Crystal record: KNaAuAsO4 (I-4)

KNaAuAsO4 was built from KAg2AsO4 (I222) by replacing Ag by Na, then replacing 50% of the Na by Au in an ordered pattern.

Method
We optimised the atoms and lattice with plane-wave r2SCAN in VASP, keeping the symmetry. We then ran the hybrid HSE06 (VASP) on the result. For comparison we relaxed it with PBEsol (Quantum ESPRESSO) and the machine-learned potential SevenNet-0.

Computing times, on virtual CPUs of a shared Intel Xeon server
Method | k-points | One run
r2SCAN (VASP) | 8×8×8 | not given
r2SCAN (GPAW) | 8×8×8 | 5.2 min on 8 CPUs
PBEsol (Quantum ESPRESSO) | 8×8×8 | not given
SCAN (VASP) | 8×8×8 | not given
TASK (GPAW) | 8×8×8 | 3.5 min on 8 CPUs
HSE06 (VASP) | 5×5×5 | not given
HSE12 (VASP) | 5×5×5 | not given
SevenNet-0 | n/a | under 1 s on 1 CPU
One run is the wall time to compute the 8-atom cell from scratch, at fixed geometry with those k-points, plus any analysis of its bands, orbitals and charges, which differs between methods.

A machine-learned potential finds that this structure, once disturbed, distorts and gains at least 61 meV per atom.

Properties
Property | Method and value
Band gap (eV) | r2SCAN gives 0.73, HSE06 gives 1.86, PBEsol gives 0.29
Formation energy (eV/atom) | r2SCAN gives −1.373, PBEsol gives −1.218, SevenNet-0 gives −1.261
Volume per atom (Å³) | r2SCAN gives 15.20, PBEsol gives 15.07, SevenNet-0 gives 16.27
Harmonic-mean electron mass (m_e) | r2SCAN gives 0.450
Harmonic-mean hole mass (m_e) | r2SCAN gives 2.85

In r2SCAN the gap is indirect; the valence edge is mainly Au d and O p.

Stability
At 0 K, SevenNet-0 finds it unstable, with imaginary vibration at the zone centre (down to 78i cm⁻¹).

Structure
Tetragonal, I-4 (No. 82), with a = 5.869 Å, c = 7.060 Å
O 8g (0.176, 0.162, 0.361)
K 2a (0, 0, 0)
As 2b (0, 0, 1/2)
Au 2c (0, 1/2, 1/4)
Na 2d (1/2, 0, 1/4)